Relaxed structures: BaCrS2

Biaxial strain was applied to BaCrS2 in the (001) plane. Positive strain is tensile. The atoms and the rest of the lattice relaxed, so that the only stress is the imposed one.

BaCrS2 (P4/nmm), spin-polarized, relaxed in PBEsol (VASP):
{"group": "P4/nmm", "origin": 2, "cell": {"a": 4.534, "c": 8.934}, "sites": [["Ba", "2c", 0.25, 0.25, 0.8073], ["Cr", "2c", 0.25, 0.25, 0.4136], ["S", "2b", 0.25, 0.75, 0.5], ["S", "2c", 0.25, 0.25, 0.1508]]}

BaCrS2 (P4/nmm), spin-polarized, relaxed in LDA (GPAW):
{"group": "P4/nmm", "origin": 2, "cell": {"a": 4.482, "c": 8.826}, "sites": [["Ba", "2c", 0.25, 0.25, 0.8065], ["Cr", "2c", 0.25, 0.25, 0.4153], ["S", "2b", 0.25, 0.75, 0.5], ["S", "2c", 0.25, 0.25, 0.1531]]}

BaCrS2 (P4/nmm), spin-polarized, relaxed in TM (VASP):
{"group": "P4/nmm", "origin": 2, "cell": {"a": 4.574, "c": 8.999}, "sites": [["Ba", "2c", 0.25, 0.25, 0.8052], ["Cr", "2c", 0.25, 0.25, 0.4136], ["S", "2b", 0.25, 0.75, 0.5], ["S", "2c", 0.25, 0.25, 0.1499]]}

BaCrS2 (P4/nmm), -3% biaxial strain in the (001) plane, spin-polarized, relaxed in PBEsol (VASP):
{"group": "P4/nmm", "origin": 2, "cell": {"a": 4.398, "c": 9.03}, "sites": [["Ba", "2c", 0.25, 0.25, 0.8065], ["Cr", "2c", 0.25, 0.25, 0.4099], ["S", "2b", 0.25, 0.75, 0.5], ["S", "2c", 0.25, 0.25, 0.1493]]}

BaCrS2 (P4/nmm), -3% biaxial strain in the (001) plane, spin-polarized, relaxed in TM (VASP):
{"group": "P4/nmm", "origin": 2, "cell": {"a": 4.436, "c": 9.094}, "sites": [["Ba", "2c", 0.25, 0.25, 0.804], ["Cr", "2c", 0.25, 0.25, 0.4097], ["S", "2b", 0.25, 0.75, 0.5], ["S", "2c", 0.25, 0.25, 0.1481]]}

BaCrS2 (P4/nmm), -1.5% biaxial strain in the (001) plane, spin-polarized, relaxed in PBEsol (VASP):
{"group": "P4/nmm", "origin": 2, "cell": {"a": 4.466, "c": 8.982}, "sites": [["Ba", "2c", 0.25, 0.25, 0.8069], ["Cr", "2c", 0.25, 0.25, 0.4119], ["S", "2b", 0.25, 0.75, 0.5], ["S", "2c", 0.25, 0.25, 0.15]]}

BaCrS2 (P4/nmm), -1.5% biaxial strain in the (001) plane, spin-polarized, relaxed in TM (VASP):
{"group": "P4/nmm", "origin": 2, "cell": {"a": 4.505, "c": 9.046}, "sites": [["Ba", "2c", 0.25, 0.25, 0.8046], ["Cr", "2c", 0.25, 0.25, 0.4117], ["S", "2b", 0.25, 0.75, 0.5], ["S", "2c", 0.25, 0.25, 0.1491]]}

BaCrS2 (P4/nmm), +1.5% biaxial strain in the (001) plane, spin-polarized, relaxed in PBEsol (VASP):
{"group": "P4/nmm", "origin": 2, "cell": {"a": 4.602, "c": 8.89}, "sites": [["Ba", "2c", 0.25, 0.25, 0.8076], ["Cr", "2c", 0.25, 0.25, 0.415], ["S", "2b", 0.25, 0.75, 0.5], ["S", "2c", 0.25, 0.25, 0.1512]]}

BaCrS2 (P4/nmm), +1.5% biaxial strain in the (001) plane, spin-polarized, relaxed in TM (VASP):
{"group": "P4/nmm", "origin": 2, "cell": {"a": 4.642, "c": 8.953}, "sites": [["Ba", "2c", 0.25, 0.25, 0.8056], ["Cr", "2c", 0.25, 0.25, 0.4152], ["S", "2b", 0.25, 0.75, 0.5], ["S", "2c", 0.25, 0.25, 0.1506]]}

BaCrS2 (P4/nmm), +3% biaxial strain in the (001) plane, spin-polarized, relaxed in PBEsol (VASP):
{"group": "P4/nmm", "origin": 2, "cell": {"a": 4.67, "c": 8.847}, "sites": [["Ba", "2c", 0.25, 0.25, 0.8079], ["Cr", "2c", 0.25, 0.25, 0.4163], ["S", "2b", 0.25, 0.75, 0.5], ["S", "2c", 0.25, 0.25, 0.1516]]}

BaCrS2 (P4/nmm), +3% biaxial strain in the (001) plane, spin-polarized, relaxed in LDA (GPAW):
{"group": "P4/nmm", "origin": 2, "cell": {"a": 4.616, "c": 8.745}, "sites": [["Ba", "2c", 0.25, 0.25, 0.8067], ["Cr", "2c", 0.25, 0.25, 0.4179], ["S", "2b", 0.25, 0.75, 0.5], ["S", "2c", 0.25, 0.25, 0.1536]]}

BaCrS2 (P4/nmm), +3% biaxial strain in the (001) plane, spin-polarized, relaxed in TM (VASP):
{"group": "P4/nmm", "origin": 2, "cell": {"a": 4.711, "c": 8.909}, "sites": [["Ba", "2c", 0.25, 0.25, 0.806], ["Cr", "2c", 0.25, 0.25, 0.4167], ["S", "2b", 0.25, 0.75, 0.5], ["S", "2c", 0.25, 0.25, 0.1512]]}

BaCrS2 (P4/nmm), +3% biaxial strain in the (001) plane, other dimensions held, spin-polarized, relaxed in PBEsol (VASP):
{"group": "P4/nmm", "origin": 2, "cell": {"a": 4.67, "c": 8.935}, "sites": [["Ba", "2c", 0.25, 0.25, 0.8088], ["Cr", "2c", 0.25, 0.25, 0.4161], ["S", "2b", 0.25, 0.75, 0.5], ["S", "2c", 0.25, 0.25, 0.1525]]}

BaCrS2 (P4/nmm), +3% biaxial strain in the (001) plane, other dimensions held, spin-polarized, relaxed in TM (VASP):
{"group": "P4/nmm", "origin": 2, "cell": {"a": 4.711, "c": 8.999}, "sites": [["Ba", "2c", 0.25, 0.25, 0.8066], ["Cr", "2c", 0.25, 0.25, 0.4167], ["S", "2b", 0.25, 0.75, 0.5], ["S", "2c", 0.25, 0.25, 0.1522]]}
